Relaxed structures: In2GaAlO6

In In2GaAlO6, one Al atom in 4 was replaced by Zn or Cd. All runs used one cell of 40 atoms, in which the atoms and the lattice relaxed.

Zn substituting for Al in In2GaAlO6 (P-6m2), 1 in 4, spin-polarized, relaxed in LDA:
{"group": "P-6m2", "cell": {"a": 6.553, "c": 11.855}, "sites": [["Al", "3k", 0.0005, 0.5002, 0.5], ["Ga", "1c", "1/3", "2/3", 0], ["Ga", "3j", 0.333, 0.1665, 0], ["In", "2i", "2/3", "1/3", 0.2524], ["In", "6n", 0.1674, 0.3349, 0.2536], ["O", "1e", "2/3", "1/3", 0], ["O", "1f", "2/3", "1/3", 0.5], ["O", "2g", 0, 0, 0.3379], ["O", "2h", "1/3", "2/3", 0.1644], ["O", "3j", 0.1669, 0.3339, 0], ["O", "3k", 0.1775, 0.355, 0.5], ["O", "6n", 0.3331, 0.1665, 0.1639], ["O", "6n", 0.5015, 0.003, 0.3416], ["Zn", "1b", 0, 0, 0.5]]}
